Relaxed structures: La2Pt4NiGa3

One point defect at a time was put into La2Pt4NiGa3: Ga vacancy (5-fold site); Ni-on-Pt antisite (site 3 of 3). The perfect cell has 30 atoms. Its lattice was held, and the atoms relaxed.

La2Pt4NiGa3 (P-4m2), relaxed in r2SCAN:
{"group": "P-4m2", "cell": {"a": 4.17, "c": 10.879}, "sites": [["Ga", "1b", 0.5, 0.5, 0], ["Ga", "2g", 0, 0.5, 0.3681], ["La", "2g", 0, 0.5, 0.7608], ["Ni", "1a", 0, 0, 0], ["Pt", "1c", 0.5, 0.5, 0.5], ["Pt", "1d", 0, 0, 0.5], ["Pt", "2g", 0, 0.5, 0.1364]]}

La2Pt4NiGa3 (P-4m2), relaxed in PBEsol:
{"group": "P-4m2", "cell": {"a": 4.123, "c": 10.875}, "sites": [["Ga", "1b", 0.5, 0.5, 0], ["Ga", "2g", 0, 0.5, 0.367], ["La", "2g", 0, 0.5, 0.7611], ["Ni", "1a", 0, 0, 0], ["Pt", "1c", 0.5, 0.5, 0.5], ["Pt", "1d", 0, 0, 0.5], ["Pt", "2g", 0, 0.5, 0.1374]]}

A neutral Ga vacancy (5-fold site) in La2Pt4NiGa3 (P-4m2), 30-atom cell, relaxed in r2SCAN:
29
Lattice="4.1699 4.1699 0 -8.3398 4.1699 0 0 0 10.8788" pbc="T T T"
Ga -2.332 2.121 0.002
Ni -0.055 4.47 0.035
Ga -6.007 6.219 0.002
Ni -4.115 8.04 0.035
Pt -6.212 4.152 1.534
Pt -2.128 4.187 1.534
Pt 2.085 4.17 1.474
La 0 2.085 2.422
La -4.142 6.26 2.713
La -0.028 6.25 2.713
Ga 2.085 4.17 3.994
Ga -2.043 4.117 4.055
Ga -6.297 4.223 4.055
Pt -4.17 4.17 5.389
Pt -2.085 6.255 5.394
Pt -0.036 0.127 5.483
Pt -1.953 2.046 5.48
Pt 1.953 2.124 5.48
Pt 0.036 4.043 5.483
Ga 0.045 6.224 6.744
Ga -4.215 6.285 6.744
La -1.927 4.045 8.163
La -6.413 4.295 8.163
La 2.085 4.17 8.353
Pt -4.254 2.197 9.213
Pt -4.086 6.143 9.213
Pt 0 2.085 9.839
Ni -4.17 4.17 10.861
Ga -2.085 6.255 10.85

A neutral Ga vacancy (5-fold site) in La2Pt4NiGa3 (P-4m2), 30-atom cell, relaxed in PBEsol:
29
Lattice="4.1234 4.1234 0 -8.2469 4.1234 0 0 0 10.8749" pbc="T T T"
Ga -2.305 2.106 0.001
Ni -4.123 4.123 0.001
Ni -0.06 4.404 0.016
Ga -5.942 6.141 0.001
Ni -4.063 7.966 0.016
Pt -6.152 4.103 1.548
Pt -2.095 4.144 1.548
Pt 2.062 4.123 1.469
La 0 2.062 2.411
La -4.096 6.187 2.717
La -0.027 6.183 2.717
Ga -2.012 4.066 4.043
Ga 2.062 4.123 3.98
Ga -6.235 4.181 4.043
Pt -4.123 4.123 5.383
Pt -2.062 6.185 5.392
Pt -0.036 0.123 5.495
Pt -1.93 2.024 5.492
Pt 1.93 2.1 5.492
Pt 0.036 4 5.495
Ga -4.164 6.209 6.759
Ga 0.041 6.162 6.759
La -1.899 4.001 8.152
La -6.348 4.246 8.152
La 2.062 4.123 8.352
Pt -4.21 2.188 9.207
Pt -4.037 6.059 9.207
Pt 0 2.062 9.798
Ga -2.062 6.185 10.849

A neutral Ni-on-Pt antisite (site 3 of 3) in La2Pt4NiGa3 (P-4m2), 30-atom cell, relaxed in r2SCAN:
30
Lattice="4.1699 4.1699 0 -8.3398 4.1699 0 0 0 10.8788" pbc="T T T"
Ni -4.17 4.17 0.01
Pt -6.28 4.179 1.465
Pt -2.06 4.161 1.465
Pt 2.085 4.17 1.487
La 0.032 6.234 2.505
La -4.202 6.276 2.505
La 0 2.085 2.721
Ga -6.219 4.131 3.998
Ga -2.121 4.209 3.998
Ga 2.085 4.17 4.038
Pt -2.116 2.106 5.437
Pt -0.019 4.201 5.439
Pt -6.224 6.234 5.437
Pt -4.151 8.309 5.439
Pt -4.17 4.17 5.486
Pt -2.085 6.255 5.488
Ga 0 2.085 6.843
Ga -4.175 2.095 6.941
Ga -4.165 6.245 6.941
La -6.263 4.171 8.331
La -2.077 4.169 8.331
La 2.085 4.17 8.274
Ni 0 2.085 9.219
Pt 0.07 6.188 9.501
Pt -4.24 6.322 9.501
Ni -0.013 0.291 10.806
Ga -1.86 2.078 10.833
Ga 1.86 2.092 10.833
Ni 0.013 3.879 10.806
Ga -2.085 6.255 10.863

A neutral Ni-on-Pt antisite (site 3 of 3) in La2Pt4NiGa3 (P-4m2), 30-atom cell, relaxed in PBEsol:
30
Lattice="4.1234 4.1234 0 -8.2469 4.1234 0 0 0 10.8749" pbc="T T T"
Ni -4.123 4.123 0.009
Pt -6.212 4.135 1.475
Pt -2.035 4.112 1.475
Pt 2.062 4.123 1.492
La -4.157 6.203 2.497
La 0.034 6.167 2.497
La 0 2.062 2.719
Ga -6.151 4.083 3.984
Ga 2.062 4.123 4.018
Ga -2.096 4.164 3.984
Pt -2.091 2.081 5.435
Pt -0.016 4.154 5.439
Pt -6.156 6.166 5.435
Pt -4.107 8.217 5.439
Pt -4.123 4.123 5.484
Pt -2.062 6.185 5.49
Ga 0 2.062 6.856
Ga -4.127 2.071 6.953
Ga -4.12 6.175 6.953
La -6.195 4.126 8.331
La -2.052 4.121 8.331
La 2.062 4.123 8.272
Ni 0 2.062 9.213
Pt 0.072 6.122 9.487
Pt -4.196 6.249 9.487
Ni -0.013 0.26 10.802
Ga -1.838 2.053 10.828
Ga 1.838 2.07 10.828
Ni 0.013 3.864 10.802
Ga -2.062 6.185 10.859
